Relaxed structures: Mg2TiGeO6

Biaxial strain was applied to Mg2TiGeO6 in the (0001) plane. Positive strain is tensile. Indices refer to the conventional cell of the ordered crystal (R3). The atoms and the rest of the lattice relaxed, so that the only stress is the imposed one.

Mg2TiGeO6 (R3), relaxed in RPBE (SIESTA):
{"group": "R3", "cell": {"a": 5.138, "c": 14.116}, "sites": [["Ge", "3a", 0, 0, 0.147], ["Mg", "3a", 0, 0, 0.3586], ["Mg", "3a", 0, 0, 0.6438], ["O", "9b", 0.0167, 0.3772, 0.4206], ["O", "9b", 0.0442, 0.6878, 0.9113], ["Ti", "3a", 0, 0, 0.8549]]}

Mg2TiGeO6 (R3), +1.2% biaxial strain in the (0001) plane, relaxed in PBEsol (VASP):
{"group": "R3", "cell": {"a": 5.077, "c": 13.656}, "sites": [["Ge", "3a", 0, 0, 0.8514], ["Mg", "3a", 0, 0, 0.356], ["Mg", "3a", 0, 0, 0.6403], ["O", "9b", 0.0169, 0.7107, 0.7557], ["O", "9b", 0.0434, 0.3468, 0.9132], ["Ti", "3a", 0, 0, 0.1456]]}

Mg2TiGeO6 (R3), +1.2% biaxial strain in the (0001) plane, relaxed in RPBE (SIESTA):
{"group": "R3", "cell": {"a": 5.2, "c": 14.02}, "sites": [["Ge", "3a", 0, 0, 0.8533], ["Mg", "3a", 0, 0, 0.3573], ["Mg", "3a", 0, 0, 0.6406], ["O", "9b", 0.0225, 0.7119, 0.7554], ["O", "9b", 0.0447, 0.35, 0.9127], ["Ti", "3a", 0, 0, 0.1446]]}

Mg2TiGeO6 (R3), +2.4% biaxial strain in the (0001) plane, relaxed in PBEsol (VASP):
{"group": "R3", "cell": {"a": 5.137, "c": 13.552}, "sites": [["Ge", "3a", 0, 0, 0.8518], ["Mg", "3a", 0, 0, 0.357], ["Mg", "3a", 0, 0, 0.6395], ["O", "9b", 0.0183, 0.7119, 0.7557], ["O", "9b", 0.0443, 0.3469, 0.9132], ["Ti", "3a", 0, 0, 0.145]]}

Mg2TiGeO6 (R3), +2.4% biaxial strain in the (0001) plane, relaxed in RPBE (SIESTA):
{"group": "R3", "cell": {"a": 5.262, "c": 13.928}, "sites": [["Ge", "3a", 0, 0, 0.1464], ["Mg", "3a", 0, 0, 0.3601], ["Mg", "3a", 0, 0, 0.6419], ["O", "9b", 0.0167, 0.3786, 0.4206], ["O", "9b", 0.0463, 0.6906, 0.9113], ["Ti", "3a", 0, 0, 0.8559]]}

Mg2TiGeO6 (R3), +3.6% biaxial strain in the (0001) plane, relaxed in PBEsol (VASP):
{"group": "R3", "cell": {"a": 5.197, "c": 13.455}, "sites": [["Ge", "3a", 0, 0, 0.8521], ["Mg", "3a", 0, 0, 0.3579], ["Mg", "3a", 0, 0, 0.6388], ["O", "9b", 0.0197, 0.713, 0.7557], ["O", "9b", 0.045, 0.3469, 0.9132], ["Ti", "3a", 0, 0, 0.1445]]}

Mg2TiGeO6 (R3), +3.6% biaxial strain in the (0001) plane, relaxed in RPBE (SIESTA):
{"group": "R3", "cell": {"a": 5.323, "c": 13.844}, "sites": [["Ge", "3a", 0, 0, 0.146], ["Mg", "3a", 0, 0, 0.3607], ["Mg", "3a", 0, 0, 0.6413], ["O", "9b", 0.0167, 0.3793, 0.4206], ["O", "9b", 0.0471, 0.692, 0.9112], ["Ti", "3a", 0, 0, 0.8565]]}

Mg2TiGeO6 (R3), +3.6% biaxial strain in the (0001) plane, other dimensions held, relaxed in PBEsol (VASP):
{"group": "R3", "cell": {"a": 5.197, "c": 13.766}, "sites": [["Ge", "3a", 0, 0, 0.8514], ["Mg", "3a", 0, 0, 0.3571], ["Mg", "3a", 0, 0, 0.6396], ["O", "9b", 0.0211, 0.7134, 0.7563], ["O", "9b", 0.0451, 0.3464, 0.9124], ["Ti", "3a", 0, 0, 0.1456]]}

Mg2TiGeO6 (R3), +3.6% biaxial strain in the (0001) plane, other dimensions held, relaxed in RPBE (SIESTA):
{"group": "R3", "cell": {"a": 5.323, "c": 14.114}, "sites": [["Ge", "3a", 0, 0, 0.1463], ["Mg", "3a", 0, 0, 0.36], ["Mg", "3a", 0, 0, 0.642], ["O", "9b", 0.0164, 0.3795, 0.4212], ["O", "9b", 0.0473, 0.6932, 0.9108], ["Ti", "3a", 0, 0, 0.8558]]}
